Relaxed structures: W2CrSe4Te2

A uniaxial stress strained W2CrSe4Te2 along [0001]. Positive strain is tensile. Indices refer to the conventional cell of the ordered crystal (P3m1). The atoms and the rest of the lattice relaxed, so that the only stress is the imposed one.

W2CrSe4Te2 (P3m1), not the ground state, relaxed in LDA+U (VASP) (doubtful):
{"group": "P3m1", "cell": {"a": 3.299, "c": 20.379}, "sites": [["Cr", "1a", 0, 0, 0.997], ["Se", "1a", 0, 0, 0.5904], ["Se", "1a", 0, 0, 0.753], ["Se", "1b", "1/3", "2/3", 0.2775], ["Se", "1b", "1/3", "2/3", 0.44], ["Te", "1b", "1/3", "2/3", 0.0817], ["Te", "1b", "1/3", "2/3", 0.9121], ["W", "1a", 0, 0, 0.3587], ["W", "1b", "1/3", "2/3", 0.6717]]}

W2CrSe4Te2 (P3m1), -1.2% uniaxial strain along [0001], not the ground state, relaxed in r2SCAN+rVV10 (our DFT code) (doubtful):
{"group": "P3m1", "cell": {"a": 3.348, "c": 20.513}, "sites": [["Cr", "1a", 0, 0, 0.9996], ["Se", "1a", 0, 0, 0.5912], ["Se", "1a", 0, 0, 0.7518], ["Se", "1b", "1/3", "2/3", 0.276], ["Se", "1b", "1/3", "2/3", 0.4366], ["Te", "1b", "1/3", "2/3", 0.0837], ["Te", "1b", "1/3", "2/3", 0.9156], ["W", "1a", 0, 0, 0.3563], ["W", "1b", "1/3", "2/3", 0.6715]]}

W2CrSe4Te2 (P3m1), -1.2% uniaxial strain along [0001], not the ground state, relaxed in rVV10 (our DFT code) (doubtful):
{"group": "P3m1", "cell": {"a": 3.404, "c": 20.479}, "sites": [["Cr", "1a", 0, 0, 0.0008], ["Se", "1a", 0, 0, 0.5895], ["Se", "1a", 0, 0, 0.7532], ["Se", "1b", "1/3", "2/3", 0.2734], ["Se", "1b", "1/3", "2/3", 0.437], ["Te", "1b", "1/3", "2/3", 0.0865], ["Te", "1b", "1/3", "2/3", 0.9152], ["W", "1a", 0, 0, 0.3552], ["W", "1b", "1/3", "2/3", 0.6713]]}

W2CrSe4Te2 (P3m1), -1.2% uniaxial strain along [0001], not the ground state, relaxed in LDA+U (VASP) (doubtful):
{"group": "P3m1", "cell": {"a": 3.301, "c": 20.142}, "sites": [["Cr", "1a", 0, 0, 0.9975], ["Se", "1a", 0, 0, 0.5896], ["Se", "1a", 0, 0, 0.754], ["Se", "1b", "1/3", "2/3", 0.2761], ["Se", "1b", "1/3", "2/3", 0.4402], ["Te", "1b", "1/3", "2/3", 0.0832], ["Te", "1b", "1/3", "2/3", 0.9118], ["W", "1a", 0, 0, 0.3581], ["W", "1b", "1/3", "2/3", 0.6717]]}

W2CrSe4Te2 (P3m1), -2.4% uniaxial strain along [0001], not the ground state, relaxed in r2SCAN+rVV10 (our DFT code) (doubtful):
{"group": "P3m1", "cell": {"a": 3.35, "c": 20.264}, "sites": [["Cr", "1a", 0, 0, 0.9998], ["Se", "1a", 0, 0, 0.5904], ["Se", "1a", 0, 0, 0.7527], ["Se", "1b", "1/3", "2/3", 0.2749], ["Se", "1b", "1/3", "2/3", 0.4372], ["Te", "1b", "1/3", "2/3", 0.0847], ["Te", "1b", "1/3", "2/3", 0.9149], ["W", "1a", 0, 0, 0.3561], ["W", "1b", "1/3", "2/3", 0.6715]]}

W2CrSe4Te2 (P3m1), -2.4% uniaxial strain along [0001], not the ground state, relaxed in rVV10 (our DFT code) (doubtful):
{"group": "P3m1", "cell": {"a": 3.408, "c": 20.23}, "sites": [["Cr", "1a", 0, 0, 0.0008], ["Se", "1a", 0, 0, 0.5888], ["Se", "1a", 0, 0, 0.7541], ["Se", "1b", "1/3", "2/3", 0.2725], ["Se", "1b", "1/3", "2/3", 0.4378], ["Te", "1b", "1/3", "2/3", 0.0873], ["Te", "1b", "1/3", "2/3", 0.9143], ["W", "1a", 0, 0, 0.3552], ["W", "1b", "1/3", "2/3", 0.6714]]}

W2CrSe4Te2 (P3m1), -2.4% uniaxial strain along [0001], not the ground state, relaxed in LDA+U (VASP) (doubtful):
{"group": "P3m1", "cell": {"a": 3.303, "c": 19.897}, "sites": [["Cr", "1a", 0, 0, 0.998], ["Se", "1a", 0, 0, 0.5887], ["Se", "1a", 0, 0, 0.7548], ["Se", "1b", "1/3", "2/3", 0.2747], ["Se", "1b", "1/3", "2/3", 0.4406], ["Te", "1b", "1/3", "2/3", 0.0846], ["Te", "1b", "1/3", "2/3", 0.9114], ["W", "1a", 0, 0, 0.3576], ["W", "1b", "1/3", "2/3", 0.6717]]}

W2CrSe4Te2 (P3m1), -3.6% uniaxial strain along [0001], not the ground state, relaxed in r2SCAN+rVV10 (our DFT code) (doubtful):
{"group": "P3m1", "cell": {"a": 3.353, "c": 20.015}, "sites": [["Cr", "1a", 0, 0, 0.9999], ["Se", "1a", 0, 0, 0.5896], ["Se", "1a", 0, 0, 0.7536], ["Se", "1b", "1/3", "2/3", 0.2739], ["Se", "1b", "1/3", "2/3", 0.4379], ["Te", "1b", "1/3", "2/3", 0.0856], ["Te", "1b", "1/3", "2/3", 0.9141], ["W", "1a", 0, 0, 0.3559], ["W", "1b", "1/3", "2/3", 0.6716]]}

W2CrSe4Te2 (P3m1), -3.6% uniaxial strain along [0001], not the ground state, relaxed in rVV10 (our DFT code) (doubtful):
{"group": "P3m1", "cell": {"a": 3.412, "c": 19.981}, "sites": [["Cr", "1a", 0, 0, 0.0008], ["Se", "1a", 0, 0, 0.588], ["Se", "1a", 0, 0, 0.755], ["Se", "1b", "1/3", "2/3", 0.2716], ["Se", "1b", "1/3", "2/3", 0.4386], ["Te", "1b", "1/3", "2/3", 0.0881], ["Te", "1b", "1/3", "2/3", 0.9135], ["W", "1a", 0, 0, 0.3551], ["W", "1b", "1/3", "2/3", 0.6715]]}

W2CrSe4Te2 (P3m1), -3.6% uniaxial strain along [0001], not the ground state, relaxed in LDA+U (VASP) (doubtful):
{"group": "P3m1", "cell": {"a": 3.306, "c": 19.652}, "sites": [["Cr", "1a", 0, 0, 0.9983], ["Se", "1a", 0, 0, 0.588], ["Se", "1a", 0, 0, 0.7558], ["Se", "1b", "1/3", "2/3", 0.2734], ["Se", "1b", "1/3", "2/3", 0.4411], ["Te", "1b", "1/3", "2/3", 0.0857], ["Te", "1b", "1/3", "2/3", 0.9108], ["W", "1a", 0, 0, 0.3572], ["W", "1b", "1/3", "2/3", 0.6718]]}

W2CrSe4Te2 (P3m1), -3.6% uniaxial strain along [0001], other dimensions held, not the ground state, relaxed in r2SCAN+rVV10 (our DFT code) (doubtful):
{"group": "P3m1", "cell": {"a": 3.346, "c": 20.015}, "sites": [["Cr", "1a", 0, 0, 0.9999], ["Se", "1a", 0, 0, 0.5895], ["Se", "1a", 0, 0, 0.7537], ["Se", "1b", "1/3", "2/3", 0.2738], ["Se", "1b", "1/3", "2/3", 0.438], ["Te", "1b", "1/3", "2/3", 0.0858], ["Te", "1b", "1/3", "2/3", 0.9141], ["W", "1a", 0, 0, 0.3559], ["W", "1b", "1/3", "2/3", 0.6715]]}

W2CrSe4Te2 (P3m1), -3.6% uniaxial strain along [0001], other dimensions held, not the ground state, relaxed in rVV10 (our DFT code) (doubtful):
{"group": "P3m1", "cell": {"a": 3.401, "c": 19.981}, "sites": [["Cr", "1a", 0, 0, 0.0008], ["Se", "1a", 0, 0, 0.5879], ["Se", "1a", 0, 0, 0.7552], ["Se", "1b", "1/3", "2/3", 0.2714], ["Se", "1b", "1/3", "2/3", 0.4387], ["Te", "1b", "1/3", "2/3", 0.0883], ["Te", "1b", "1/3", "2/3", 0.9134], ["W", "1a", 0, 0, 0.3551], ["W", "1b", "1/3", "2/3", 0.6715]]}

W2CrSe4Te2 (P3m1), -3.6% uniaxial strain along [0001], other dimensions held, not the ground state, relaxed in LDA+U (VASP) (doubtful):
{"group": "P3m1", "cell": {"a": 3.299, "c": 19.652}, "sites": [["Cr", "1a", 0, 0, 0.9983], ["Se", "1a", 0, 0, 0.5878], ["Se", "1a", 0, 0, 0.7559], ["Se", "1b", "1/3", "2/3", 0.2733], ["Se", "1b", "1/3", "2/3", 0.4412], ["Te", "1b", "1/3", "2/3", 0.0858], ["Te", "1b", "1/3", "2/3", 0.9108], ["W", "1a", 0, 0, 0.3572], ["W", "1b", "1/3", "2/3", 0.6718]]}
